Relaxed structures from a DFT study of W on C's site in SiC (F-43m); W relaxed off the site

They can include metastable forms, forms that only their symmetry keeps from distorting, and reference structures, such as a clean host or a free molecule. Many lattices were held, and may come from another functional.

A supercell with the defect (31 C, 32 Si and 1 W atoms, charge +2), relaxed in r2SCAN:
64
Lattice="0 8.7081 0 -8.7081 0 0 0 0 8.7081" pbc="T T T"
Si -8.627 0.083 0.082
C -3.26 1.085 1.083
C -5.453 3.257 1.091
C -1.175 3.341 1.054
C -3.269 5.442 1.069
C -7.626 5.451 1.083
C -5.37 7.535 1.054
C -1.07 7.64 1.107
W -7.078 1.632 1.631
Si -4.305 2.172 2.171
Si -6.539 4.405 2.171
Si -2.224 4.401 2.179
Si -4.309 6.486 2.179
Si -0.024 6.519 2.178
Si -2.191 8.686 2.178
Si -0.385 2.358 2.357
Si -6.352 8.326 2.357
C -5.453 1.093 3.256
C -1.175 1.055 3.34
C -7.618 3.257 3.256
C -3.273 3.271 3.269
C -5.44 5.438 3.269
C -1.105 5.441 3.267
C -7.655 7.535 3.34
C -3.269 7.605 3.267
Si -6.539 2.172 4.404
Si -2.224 2.18 4.4
Si -4.35 4.36 4.359
Si -0.031 4.364 4.363
Si -6.53 6.486 4.4
Si -2.175 6.535 4.371
Si -4.346 8.68 4.363
Si -0.008 8.702 4.38
C -7.626 1.085 5.449
C -3.269 1.07 5.44
C -5.44 3.271 5.437
C -1.105 3.268 5.44
C -7.64 5.441 5.44
C -3.265 5.445 5.444
C -5.443 7.605 5.44
C -1.088 7.623 5.456
Si -4.309 2.18 6.485
Si -0.024 2.179 6.518
Si -6.53 4.401 6.485
Si -2.175 4.373 6.534
Si -4.338 6.535 6.534
Si -6.531 8.686 6.518
Si -2.158 0 6.551
Si -0.002 6.553 6.551
C -5.37 1.055 7.534
C -7.655 3.341 7.534
C -1.07 1.108 7.639
C -3.269 3.268 7.604
C -5.443 5.441 7.604
C -1.088 5.457 7.622
C -7.603 7.64 7.639
C -3.253 7.623 7.622
Si -6.353 2.358 8.325
Si -2.191 2.179 8.685
Si -4.346 4.364 8.679
Si -0.008 4.381 8.701
Si -6.531 6.519 8.685
Si -2.158 6.553 8.707
Si -4.33 8.702 8.701

A supercell with the defect (107 C, 108 Si and 1 W atoms, charge +2), relaxed in r2SCAN:
216
Lattice="0 13.0622 0 -13.0622 0 0 0 0 13.0622" pbc="T T T"
Si -2.161 10.902 0.008
Si -12.981 0.082 0.08
C -7.611 1.08 1.08
C -3.267 1.093 1.092
C -9.812 3.251 1.091
C -5.445 3.267 1.086
C -1.185 3.354 1.057
C -7.628 5.435 1.082
C -11.983 5.452 1.08
C -3.299 5.473 1.079
C -9.796 7.618 1.086
C -5.444 7.619 1.083
C -1.094 7.623 1.087
C -11.971 9.796 1.092
C -7.59 9.764 1.079
C -3.259 9.804 1.09
C -9.709 11.878 1.057
C -5.44 11.969 1.087
C -1.066 11.997 1.116
W -11.439 1.624 1.631
Si -8.652 2.17 2.169
Si -4.361 2.179 2.178
Si -10.893 4.411 2.169
Si -6.529 4.357 2.172
Si -2.246 4.421 2.185
Si -8.706 6.534 2.172
Si -4.371 6.545 2.178
Si -0.012 6.545 2.177
Si -10.884 8.702 2.178
Si -6.518 8.692 2.178
Si -2.187 8.706 2.179
Si -8.642 10.817 2.185
Si -4.357 10.877 2.179
Si -0.019 10.858 2.182
Si -2.205 13.044 2.182
Si -6.518 13.051 2.177
Si -0.395 2.362 2.36
Si -10.701 12.668 2.36
C -9.809 1.091 3.254
C -5.445 1.086 3.266
C -11.972 3.254 3.254
C -7.62 3.266 3.265
C -3.279 3.274 3.274
C -9.797 5.443 3.265
C -5.451 5.444 3.264
C -1.101 5.452 3.266
C -11.977 7.618 3.266
C -7.619 7.612 3.264
C -3.274 7.619 3.267
C -9.789 9.784 3.274
C -5.444 9.789 3.267
C -1.099 9.784 3.274
C -7.612 11.962 3.266
C -3.279 11.964 3.274
C -1.185 1.059 3.352
C -12.004 11.878 3.352
Si -10.893 2.17 4.412
Si -6.528 2.173 4.356
Si -2.246 2.184 4.42
Si -8.708 4.355 4.354
Si -4.37 4.363 4.362
Si -0.032 4.368 4.368
Si -10.89 6.535 4.356
Si -6.533 6.53 4.357
Si -2.191 6.541 4.364
Si -8.7 8.693 4.362
Si -4.357 8.706 4.36
Si -0.008 8.699 4.362
Si -10.879 10.817 4.42
Si -6.522 10.873 4.364
Si -2.186 10.877 4.361
Si -8.695 13.031 4.368
Si -0.014 13.049 4.388
Si -4.364 13.055 4.362
C -7.627 1.083 5.435
C -9.797 3.266 5.442
C -5.451 3.264 5.444
C -11.98 5.436 5.435
C -7.624 5.439 5.439
C -3.274 5.445 5.445
C -9.799 7.612 5.443
C -5.446 7.617 5.443
C -1.096 7.619 5.448
C -7.618 9.789 5.445
C -3.269 9.794 5.448
C -5.444 11.967 5.448
C -11.983 1.08 5.452
C -3.298 1.08 5.473
C -1.101 3.265 5.451
C -11.983 9.765 5.473
C -9.798 11.962 5.451
C -1.098 11.965 5.454
Si -8.706 2.173 6.534
Si -4.371 2.178 6.545
Si -0.012 2.178 6.545
Si -10.89 4.357 6.534
Si -6.533 4.357 6.529
Si -2.191 4.365 6.54
Si -8.706 6.53 6.529
Si -4.359 6.536 6.535
Si -0.01 6.535 6.534
Si -10.885 8.692 6.544
Si -6.527 8.705 6.535
Si -2.182 8.71 6.539
Si -8.698 10.872 6.54
Si -4.353 10.881 6.539
Si -0.007 10.876 6.545
Si -10.885 13.051 6.545
Si -6.528 13.053 6.534
Si -2.187 13.056 6.545
C -9.796 1.086 7.618
C -5.444 1.084 7.619
C -1.094 1.087 7.623
C -11.977 3.267 7.618
C -7.619 3.264 7.611
C -3.274 3.267 7.619
C -9.799 5.444 7.611
C -5.446 5.443 7.617
C -1.096 5.448 7.618
C -11.979 7.619 7.619
C -7.62 7.617 7.617
C -3.269 7.622 7.622
C -9.796 9.789 7.619
C -5.441 9.794 7.622
C -1.093 9.798 7.629
C -11.976 11.969 7.623
C -7.615 11.967 7.618
C -3.266 11.97 7.629
Si -0.002 -0.001 8.71
Si -10.884 2.179 8.701
Si -6.518 2.178 8.691
Si -2.187 2.18 8.705
Si -8.7 4.363 8.692
Si -4.357 4.361 8.706
Si -0.008 4.363 8.698
Si -10.885 6.545 8.691
Si -6.528 6.536 8.704
Si -2.182 6.54 8.71
Si -8.702 8.706 8.706
Si -4.351 8.712 8.711
Si -0.002 8.714 8.713
Si -10.883 10.876 8.705
Si -6.523 10.881 8.71
Si -2.174 10.889 8.72
Si -8.7 13.055 8.698
Si -4.349 13.061 8.713
C -11.971 1.092 9.795
C -7.59 1.08 9.764
C -3.26 1.09 9.803
C -9.789 3.274 9.783
C -5.444 3.267 9.789
C -1.099 3.274 9.784
C -7.618 5.445 9.788
C -3.269 5.449 9.793
C -11.983 5.473 9.764
C -9.796 7.619 9.789
C -5.441 7.622 9.794
C -1.093 7.629 9.797
C -11.973 9.803 9.803
C -7.614 9.794 9.793
C -3.262 9.801 9.801
C -9.789 11.964 9.784
C -5.434 11.97 9.797
C -1.081 11.982 9.809
Si -8.643 2.184 10.816
Si -10.879 4.42 10.816
Si -2.161 0.009 10.902
Si -4.357 2.18 10.876
Si -0.019 2.184 10.857
Si -6.522 4.365 10.871
Si -2.186 4.362 10.876
Si -8.699 6.541 10.871
Si -4.353 6.54 10.88
Si -0.006 6.546 10.875
Si -10.883 8.706 10.876
Si -6.523 8.71 10.88
Si -2.174 8.72 10.888
Si -13.054 10.902 10.901
Si -8.701 10.877 10.876
Si -4.343 10.889 10.888
Si -10.879 13.044 10.856
Si -6.517 13.057 10.875
C -9.711 1.06 11.877
C -12.003 3.352 11.877
C -5.44 1.087 11.969
C -1.066 1.116 11.997
C -7.612 3.265 11.962
C -3.279 3.274 11.963
C -5.445 5.448 11.966
C -9.798 5.451 11.962
C -1.098 5.455 11.964
C -11.976 7.623 11.969
C -7.615 7.618 11.966
C -3.265 7.629 11.97
C -9.789 9.784 11.963
C -5.434 9.798 11.97
C -1.081 9.809 11.982
C -11.947 11.997 11.997
C -7.608 11.965 11.964
C -3.254 11.982 11.982
Si -10.709 2.354 12.672
Si -2.205 2.183 13.043
Si -8.696 4.367 13.03
Si -0.013 4.388 13.047
Si -10.88 10.858 13.043
Si -8.675 13.05 13.047
Si -4.352 -0.001 13.06
Si -6.518 2.178 13.05
Si -4.364 4.363 13.053
Si -10.885 6.545 13.05
Si -6.529 6.534 13.052
Si -2.187 6.546 13.055
Si -8.7 8.699 13.053
Si -4.349 8.714 13.059
Si -0.002 8.711 13.06
Si -6.517 10.877 13.055

A supercell with the defect (31 C, 32 Si and 1 W atoms, charge +2), relaxed in HSE06 with r2SCAN's correction to the forces for the k-mesh:
64
Lattice="0 8.6873 0 -8.6873 0 0 0 0 8.6873" pbc="T T T"
Si -8.604 0.086 0.083
C -3.254 1.08 1.08
C -5.447 3.243 1.087
C -1.173 3.331 1.05
C -7.61 5.436 1.081
C -3.264 5.426 1.064
C -5.359 7.517 1.05
C -1.068 7.622 1.102
W -7.058 1.632 1.633
Si -4.296 2.166 2.163
Si -6.524 4.394 2.163
Si -2.22 4.391 2.17
Si -4.299 6.47 2.17
Si -0.025 6.504 2.17
Si -2.186 8.665 2.17
Si -0.387 2.354 2.351
Si -6.336 8.304 2.351
C -5.447 1.087 3.244
C -7.603 3.243 3.244
C -1.174 1.05 3.332
C -3.267 3.26 3.26
C -5.43 5.424 3.26
C -1.105 5.425 3.257
C -7.64 7.516 3.332
C -3.265 7.585 3.257
Si -4.34 4.35 4.346
Si -0.031 4.352 4.348
Si -4.338 8.659 4.348
Si -6.524 2.167 4.391
Si -2.22 2.174 4.387
Si -6.516 6.47 4.387
Si -2.171 6.519 4.358
Si -0.009 8.682 4.367
C -7.61 1.08 5.437
C -3.264 1.064 5.426
C -5.429 3.261 5.424
C -1.105 3.257 5.425
C -7.626 5.426 5.426
C -3.26 5.43 5.43
C -5.433 7.585 5.425
C -1.088 7.603 5.442
Si -2.153 0 6.534
Si -4.299 2.174 6.466
Si -0.025 2.174 6.5
Si -6.516 4.391 6.466
Si -2.171 4.362 6.516
Si -4.328 6.52 6.516
Si -0.003 6.538 6.534
Si -6.516 8.665 6.5
C -5.358 1.05 7.516
C -7.64 3.332 7.516
C -1.068 1.102 7.622
C -3.265 3.257 7.585
C -5.433 5.426 7.585
C -1.088 5.442 7.603
C -7.588 7.622 7.622
C -3.248 7.603 7.603
Si -6.335 2.355 8.3
Si -2.186 2.174 8.662
Si -4.338 4.352 8.656
Si -0.008 4.37 8.678
Si -6.516 6.504 8.662
Si -2.153 6.537 8.684
Si -4.32 8.682 8.678

A supercell with the defect (31 C, 32 Si and 1 W atoms, charge +2), relaxed in PBEsol with r2SCAN's correction to the forces for the k-mesh:
64
Lattice="0 8.7165 0 -8.7165 0 0 0 0 8.7165" pbc="T T T"
Si -8.617 0.103 0.1
C -1.18 3.346 1.048
C -5.374 7.54 1.048
C -3.264 1.083 1.083
C -5.468 3.251 1.093
C -3.277 5.443 1.065
C -7.636 5.456 1.083
C -1.069 7.65 1.104
W -7.065 1.654 1.657
Si -4.309 2.172 2.169
Si -6.547 4.411 2.169
Si -2.228 4.405 2.178
Si -4.314 6.492 2.178
Si -0.027 6.526 2.175
Si -2.193 8.692 2.175
Si -0.394 2.362 2.357
Si -6.357 8.325 2.357
C -1.18 1.048 3.344
C -5.466 1.092 3.254
C -7.628 3.253 3.254
C -3.278 3.271 3.271
C -5.448 5.442 3.271
C -1.109 5.444 3.268
C -7.671 7.539 3.344
C -3.276 7.61 3.268
Si -6.547 2.173 4.408
Si -2.227 2.182 4.402
Si -4.354 4.365 4.361
Si -0.032 4.365 4.361
Si -6.538 6.492 4.402
Si -2.177 6.542 4.374
Si -4.355 8.687 4.361
Si -0.009 8.71 4.381
C -3.274 1.065 5.444
C -5.448 3.272 5.441
C -1.109 3.268 5.444
C -7.654 5.445 5.444
C -3.271 5.448 5.448
C -5.451 7.61 5.444
C -7.637 1.083 5.456
C -1.091 7.628 5.461
Si -4.314 2.182 6.487
Si -0.027 2.18 6.523
Si -6.537 4.405 6.487
Si -2.178 4.377 6.538
Si -4.342 6.542 6.538
Si -6.54 8.693 6.523
Si -2.157 0 6.558
Si -0.003 6.562 6.558
C -5.375 1.049 7.539
C -7.67 3.344 7.539
C -3.276 3.268 7.61
C -5.451 5.443 7.61
C -1.091 5.461 7.628
C -3.258 7.628 7.628
C -1.067 1.104 7.652
C -7.615 7.652 7.652
Si -6.36 2.359 8.323
Si -2.193 2.18 8.688
Si -4.357 4.362 8.683
Si -0.009 4.385 8.706
Si -6.539 6.526 8.689
Si -2.158 6.561 8.712
Si -4.335 8.711 8.706
